Magnetic moments of Dy2Ni12As7 (P-6)

The starting structure is Materials Project mp-1191758.

VASP relaxed the atoms and the lattice in PBE, with PBE PAW potentials (Ni_pv, As, Dy_3), a 520 eV cutoff, Gaussian smearing of 0.1 eV and 3×3×7 k-points along the computed cell's own vectors. The spins are collinear and spin–orbit coupling is left out, so no moment has an orbital part. An atom's moment is the part within a sphere round it, so the atoms' moments needn't add up to the cell's.

Computing times, on virtual CPUs of a shared Intel Xeon server
Method | k-points | Work | Runs | Total CPU time
PBE (VASP) | 3×3×7 | 1 cell of 21 atoms, relaxed | 4 | 2.9 h
A total includes any relaxation, mostly from another method's geometry, and further runs for band edges, spin states, other properties or references, whose cells and meshes can differ.

The 4f electrons of Dy are frozen in the core, as in Dy³⁺, so no computed moment includes theirs. By Hund's rules the free ion has 10 μB, from spin and orbit together, and a crystal's field can lower that. The PBE formation energy is against the pure elements, each relaxed by the same method, and has no fitted corrections. In a test on known compounds, such values lay typically 0.05 eV per atom from measured enthalpies, and over 0.18 in one case of ten. It doesn't show whether the crystal is stable against other compounds.

The crystal is hexagonal, P-6 (No. 174), with a = 9.343 Å, c = 3.835 Å. These and the sites are of the conventional cell, and the computed one has 21 atoms.

Element | Site | Position | Spin moment in PBE, without the 4f electrons of Dy (μB)
Ni | 3j | 0.0571, 0.6186, 0 | 0.00
Ni | 3j | 0.2803, 0.1292, 0 | 0.00
Ni | 3k | 0.4253, 0.0485, 1/2 | 0.00
Ni | 3k | 0.1141, 0.2098, 1/2 | 0.00
As | 3j | 0.1168, 0.4035, 0 | 0.00
As | 3k | 0.4068, 0.2982, 1/2 | 0.00
As | 1a | 0, 0, 0 | 0.00
Dy | 1e | 2/3, 1/3, 0 | 0.00
Dy | 1d | 1/3, 2/3, 1/2 | 0.00

Net spin moment of the 21-atom cell, without the 4f electrons of Dy: PBE gives 0.00 μB
Formation energy: PBE gives −0.534 eV/atom
Volume: PBE gives 13.81 Å³ per atom

In PBE the state given has no atom with a moment of 0.1 μB or more, and no gap or one of under 0.1 eV. Its spins started with sizes of 1.5 μB on Ni. The crystal was first relaxed from a start with parallel spins, and two other patterns of signs were then tried at that geometry. Both ended with much the same moments as the first. An order that wasn't tried may lie lower. The relaxation kept the symmetry of the atoms and their starting spins. Any distortions of under 0.02 Å were then averaged out.